Relaxed structures: Ba3P2O8

In Ba3P2O8, one P atom in 8 was replaced by Si or As. All runs used one cell of 52 atoms, in which the atoms and the lattice relaxed.

Ba3P2O8 (R-3m), relaxed in r2SCAN+D4:
{"group": "R-3m", "cell": {"a": 5.594, "c": 20.992}, "sites": [["Ba", "3a", 0, 0, 0], ["Ba", "6c", 0, 0, 0.2085], ["O", "6c", 0, 0, 0.3343], ["O", "18h", 0.0324, 0.5162, 0.234], ["P", "6c", 0, 0, 0.4075]]}

Si substituting for P in Ba3P2O8 (R-3m), 1 in 8, spin-polarized, relaxed in r2SCAN:
{"group": "R3m", "cell": {"a": 11.255, "c": 21.058}, "sites": [["Ba", "3a", 0, 0, 0.2914], ["Ba", "3a", 0, 0, 0.4997], ["Ba", "3a", 0, 0, 0.707], ["Ba", "9b", 0.0001, 0.5001, 0.5005], ["Ba", "9b", 0.1669, 0.3338, 0.0415], ["Ba", "9b", 0.1671, 0.3341, 0.6244], ["O", "3a", 0, 0, 0.1658], ["O", "3a", 0, 0, 0.8332], ["O", "9b", 0.0008, 0.5004, 0.8342], ["O", "9b", 0.0792, 0.1584, 0.9353], ["O", "9b", 0.0921, 0.1841, 0.401], ["O", "9b", 0.1497, 0.0748, 0.0678], ["O", "9b", 0.1678, 0.3356, 0.4985], ["O", "9b", 0.1836, 0.0918, 0.5986], ["O", "18c", 0.0171, 0.2582, 0.2657], ["O", "18c", 0.092, 0.4088, 0.4003], ["P", "3a", 0, 0, 0.0928], ["P", "9b", 0.0003, 0.5001, 0.9072], ["P", "9b", 0.1672, 0.3344, 0.4255], ["Si", "3a", 0, 0, 0.9108]]}

Si substituting for P in Ba3P2O8 (R-3m), 1 in 8, spin-polarized, relaxed in PBEsol:
{"group": "R3m", "cell": {"a": 11.168, "c": 20.894}, "sites": [["Ba", "3a", 0, 0, 0.2071], ["Ba", "3a", 0, 0, 0.7916], ["Ba", "3a", 0, 0, 0.9998], ["Ba", "9b", 0.0023, 0.5011, 0.0006], ["Ba", "9b", 0.1668, 0.3335, 0.5412], ["Ba", "9b", 0.1674, 0.3348, 0.1245], ["O", "3a", 0, 0, 0.3321], ["O", "3a", 0, 0, 0.6669], ["O", "9b", 0.0003, 0.5002, 0.3332], ["O", "9b", 0.0801, 0.1603, 0.4358], ["O", "9b", 0.0911, 0.1821, 0.9006], ["O", "9b", 0.1516, 0.0758, 0.5679], ["O", "9b", 0.1678, 0.3357, 0.9993], ["O", "9b", 0.1817, 0.0908, 0.0989], ["O", "18c", 0.0152, 0.2572, 0.766], ["O", "18c", 0.091, 0.4095, 0.8998], ["P", "3a", 0, 0, 0.5931], ["P", "9b", 0.0002, 0.5001, 0.4072], ["P", "9b", 0.1672, 0.3343, 0.9253], ["Si", "3a", 0, 0, 0.4106]]}

Si substituting for P in Ba3P2O8 (R-3m), 1 in 8, spin-polarized, relaxed in r2SCAN+D4:
{"group": "R3m", "cell": {"a": 11.216, "c": 20.99}, "sites": [["Ba", "3a", 0, 0, 0.2917], ["Ba", "3a", 0, 0, 0.4997], ["Ba", "3a", 0, 0, 0.7067], ["Ba", "9b", 0.0003, 0.5001, 0.5005], ["Ba", "9b", 0.1669, 0.3338, 0.0413], ["Ba", "9b", 0.167, 0.3341, 0.6246], ["O", "3a", 0, 0, 0.166], ["O", "3a", 0, 0, 0.833], ["O", "9b", 0.0006, 0.5003, 0.834], ["O", "9b", 0.0794, 0.1588, 0.9353], ["O", "9b", 0.0919, 0.1838, 0.4008], ["O", "9b", 0.15, 0.075, 0.0677], ["O", "9b", 0.1678, 0.3356, 0.4987], ["O", "9b", 0.1832, 0.0916, 0.5987], ["O", "18c", 0.0167, 0.258, 0.2658], ["O", "18c", 0.0918, 0.409, 0.4002], ["P", "3a", 0, 0, 0.0928], ["P", "9b", 0.0003, 0.5001, 0.9072], ["P", "9b", 0.1672, 0.3344, 0.4254], ["Si", "3a", 0, 0, 0.9108]]}

As substituting for P in Ba3P2O8 (R-3m), 1 in 8, relaxed in r2SCAN (doubtful: two programs disagree under PBEsol):
{"group": "R3m", "cell": {"a": 11.267, "c": 21.096}, "sites": [["As", "3a", 0, 0, 0.4078], ["Ba", "3a", 0, 0, 0.2075], ["Ba", "3a", 0, 0, 0.7911], ["Ba", "3a", 0, 0, 0.9998], ["Ba", "9b", 0.0031, 0.5016, 0.7917], ["Ba", "9b", 0.1674, 0.3349, 0.5423], ["Ba", "9b", 0.1688, 0.3375, 0.3328], ["O", "3a", 0, 0, 0.3283], ["O", "3a", 0, 0, 0.6648], ["O", "9b", 0.0012, 0.5006, 0.3345], ["O", "9b", 0.0818, 0.1635, 0.4349], ["O", "9b", 0.092, 0.184, 0.9015], ["O", "9b", 0.1495, 0.0748, 0.5668], ["O", "9b", 0.1673, 0.3347, 0.9991], ["O", "9b", 0.1839, 0.092, 0.0987], ["O", "18c", 0.0171, 0.2581, 0.7659], ["O", "18c", 0.0919, 0.4082, 0.9009], ["P", "3a", 0, 0, 0.5918], ["P", "9b", 0.0006, 0.5003, 0.4074], ["P", "9b", 0.167, 0.334, 0.9262]]}

As substituting for P in Ba3P2O8 (R-3m), 1 in 8, relaxed in PBEsol (doubtful: two programs disagree under PBEsol):
{"group": "R3m", "cell": {"a": 11.182, "c": 20.934}, "sites": [["As", "3a", 0, 0, 0.9077], ["Ba", "3a", 0, 0, 0.2913], ["Ba", "3a", 0, 0, 0.4998], ["Ba", "3a", 0, 0, 0.7072], ["Ba", "9b", 0.0031, 0.5015, 0.2919], ["Ba", "9b", 0.1675, 0.335, 0.0422], ["Ba", "9b", 0.1689, 0.3378, 0.8328], ["O", "3a", 0, 0, 0.1657], ["O", "3a", 0, 0, 0.8272], ["O", "9b", 0.0015, 0.5007, 0.8336], ["O", "9b", 0.0828, 0.1657, 0.9352], ["O", "9b", 0.0911, 0.1821, 0.4012], ["O", "9b", 0.1514, 0.0757, 0.0664], ["O", "9b", 0.1674, 0.3347, 0.5001], ["O", "9b", 0.1821, 0.0911, 0.599], ["O", "18c", 0.0152, 0.2571, 0.2663], ["O", "18c", 0.0909, 0.4091, 0.4006], ["P", "3a", 0, 0, 0.0918], ["P", "9b", 0.0007, 0.5004, 0.9074], ["P", "9b", 0.167, 0.3341, 0.4263]]}

As substituting for P in Ba3P2O8 (R-3m), 1 in 8, relaxed in r2SCAN+D4:
{"group": "R3m", "cell": {"a": 11.229, "c": 21.027}, "sites": [["As", "3a", 0, 0, 0.9077], ["Ba", "3a", 0, 0, 0.2914], ["Ba", "3a", 0, 0, 0.4998], ["Ba", "3a", 0, 0, 0.7071], ["Ba", "9b", 0.003, 0.5015, 0.292], ["Ba", "9b", 0.1675, 0.335, 0.0421], ["Ba", "9b", 0.1688, 0.3376, 0.8328], ["O", "3a", 0, 0, 0.1649], ["O", "3a", 0, 0, 0.828], ["O", "9b", 0.0013, 0.5007, 0.8344], ["O", "9b", 0.0819, 0.1639, 0.9349], ["O", "9b", 0.0918, 0.1836, 0.4014], ["O", "9b", 0.1499, 0.0749, 0.0666], ["O", "9b", 0.1674, 0.3347, 0.4993], ["O", "9b", 0.1836, 0.0918, 0.5989], ["O", "18c", 0.0167, 0.2579, 0.2661], ["O", "18c", 0.0917, 0.4084, 0.4008], ["P", "3a", 0, 0, 0.0918], ["P", "9b", 0.0007, 0.5003, 0.9074], ["P", "9b", 0.167, 0.3341, 0.4262]]}

As substituting for P in Ba3P2O8 (R-3m), 1 in 8, relaxed in HSE06:
{"group": "R3m", "cell": {"a": 11.292, "c": 21.108}, "sites": [["As", "3a", 0, 0, 0.9079], ["Ba", "3a", 0, 0, 0.2901], ["Ba", "3a", 0, 0, 0.4996], ["Ba", "3a", 0, 0, 0.7088], ["Ba", "9b", 0.0037, 0.5019, 0.2908], ["Ba", "9b", 0.1673, 0.3345, 0.043], ["Ba", "9b", 0.1687, 0.3374, 0.8328], ["O", "3a", 0, 0, 0.1651], ["O", "3a", 0, 0, 0.8287], ["O", "9b", 0.0012, 0.5006, 0.8343], ["O", "9b", 0.0814, 0.1628, 0.9347], ["O", "9b", 0.0923, 0.1846, 0.402], ["O", "9b", 0.1489, 0.0745, 0.0675], ["O", "9b", 0.1674, 0.3348, 0.4992], ["O", "9b", 0.1844, 0.0922, 0.5982], ["O", "18c", 0.0177, 0.2585, 0.2653], ["O", "18c", 0.0922, 0.408, 0.4013], ["P", "3a", 0, 0, 0.0924], ["P", "9b", 0.0006, 0.5003, 0.9069], ["P", "9b", 0.167, 0.334, 0.4265]]}
